Crystal record: Zn2Hg6SeSTe6 (R3m)

This crystal was modelled from CdHg3SeTe3 (R3m; itself made from CdHg3Te4 by substitution) by replacing 50% of the Se by S in an ordered pattern, then replacing Cd by Zn.

How was it computed?
VASP relaxed the cell in PBEsol, with PBE PAW potentials (S, Zn, Se, Te, Hg), a 450 eV cutoff, Gaussian smearing of 0.02 eV. A copy was also relaxed with the machine-learned potential PET-OMat-S.

Computing times, on virtual CPUs of a shared server
Method | k-points | One run
PBEsol (VASP) | 3×3×3 | 3.8 min on 2 CPUs
PET-OMat-S | n/a | under 1 s on 1 CPU
One run is the wall time to compute the 16-atom cell from scratch, at fixed geometry with those k-points, plus any analysis of its bands, orbitals and charges, which differs between methods.

Spin-orbit coupling is left out of the properties listed below, though the crystal holds Hg and Te. The formation energy's elemental references include the S8 molecule.

Where are the atoms?
data_Zn2Hg6SeSTe6
_symmetry_space_group_name_H-M 'R3m'
_symmetry_Int_Tables_number 160
_cell_length_a 8.885
_cell_length_b 8.885
_cell_length_c 21.698
_cell_angle_alpha 90
_cell_angle_beta 90
_cell_angle_gamma 120
loop_
_atom_site_label
_atom_site_fract_x
_atom_site_fract_y
_atom_site_fract_z
S1 0 0 0.3777
Se1 0 0 0.8775
Zn1 0 0 0.9903
Zn2 0 0 0.4855
Te1 0.1783 0.3565 0.2072
Te2 0.313 0.1565 0.0404
Hg1 0.3338 0.1669 0.1707
Hg2 0.0098 0.5049 0.0048

What does the calculation predict?
Property | PBEsol | PET-OMat-S
Band gap (eV) | 0.02 | n/a
Formation energy (eV/atom) | −0.208 | −0.235
Volume per atom (Å³) | 30.90 | 32.86
Bulk modulus (GPa) | n/a | 37

The PBEsol gap is so narrow that the bands may be crossed or inverted.

What is known of its stability?
At 0 K, PET-OMat-S finds no imaginary vibration at the zone centre.